Relaxed structures: Ti

One point defect at a time was put into pure Ti: Ti vacancy; B interstitial; H interstitial. The perfect cell has 27 atoms. Its lattice was held, and the atoms relaxed.

A neutral B interstitial in Ti (Fm-3m), 27-atom cell, relaxed in PBEsol (GPAW):
{"group": "Fm-3m", "cell": {"a": 12.16}, "sites": [["B", "4b", 0, 0, 0.5], ["Ti", "4a", 0, 0, 0], ["Ti", "24e", 0, 0, 0.3227], ["Ti", "32f", 0.1685, 0.1685, 0.3315], ["Ti", "48h", 0, 0.1662, 0.1662]]}
